Relaxed structures: Pb4C3Ge

A uniaxial stress strained Pb4C3Ge along [001]. Positive strain is tensile. The atoms and the rest of the lattice relaxed, so that the only stress is the imposed one.

Pb4C3Ge (Amm2), -2% uniaxial strain along [001], relaxed in PBEsol (VASP):
{"group": "Amm2", "cell": {"a": 3.862, "b": 8.013, "c": 11.074}, "sites": [["C", "2b", 0.5, 0, 0.0005], ["C", "4d", 0, 0.2467, 0.2497], ["Ge", "2b", 0.5, 0, 0.5084], ["Pb", "2a", 0, 0, 0.3523], ["Pb", "2a", 0, 0, 0.8741], ["Pb", "4e", 0.5, 0.226, 0.1327]]}

Pb4C3Ge (Amm2), -1% uniaxial strain along [001], relaxed in PBEsol (VASP):
{"group": "Amm2", "cell": {"a": 3.85, "b": 7.983, "c": 11.187}, "sites": [["C", "2b", 0.5, 0, 0.0011], ["C", "4d", 0, 0.2473, 0.2497], ["Ge", "2b", 0.5, 0, 0.5075], ["Pb", "2a", 0, 0, 0.3517], ["Pb", "2a", 0, 0, 0.8749], ["Pb", "4e", 0.5, 0.2267, 0.1328]]}

Pb4C3Ge (Amm2), +1% uniaxial strain along [001], relaxed in PBEsol (VASP):
{"group": "Amm2", "cell": {"a": 3.826, "b": 7.926, "c": 11.413}, "sites": [["C", "2b", 0.5, 0, 0.0023], ["C", "4d", 0, 0.2483, 0.2496], ["Ge", "2b", 0.5, 0, 0.5057], ["Pb", "2a", 0, 0, 0.3506], ["Pb", "2a", 0, 0, 0.8763], ["Pb", "4e", 0.5, 0.2278, 0.1329]]}

Pb4C3Ge (Amm2), +2% uniaxial strain along [001], relaxed in PBEsol (VASP):
{"group": "Amm2", "cell": {"a": 3.814, "b": 7.9, "c": 11.526}, "sites": [["C", "2b", 0.5, 0, 0.0028], ["C", "4d", 0, 0.2487, 0.2496], ["Ge", "2b", 0.5, 0, 0.5051], ["Pb", "2a", 0, 0, 0.3501], ["Pb", "2a", 0, 0, 0.877], ["Pb", "4e", 0.5, 0.2282, 0.133]]}

Pb4C3Ge (Amm2), +2% uniaxial strain along [001], other dimensions held, relaxed in PBEsol (VASP):
{"group": "Amm2", "cell": {"a": 3.838, "b": 7.954, "c": 11.526}, "sites": [["C", "2b", 0.5, 0, 0.0027], ["C", "4d", 0, 0.2479, 0.2495], ["Ge", "2b", 0.5, 0, 0.5054], ["Pb", "2a", 0, 0, 0.3503], ["Pb", "2a", 0, 0, 0.8768], ["Pb", "4e", 0.5, 0.2279, 0.1329]]}
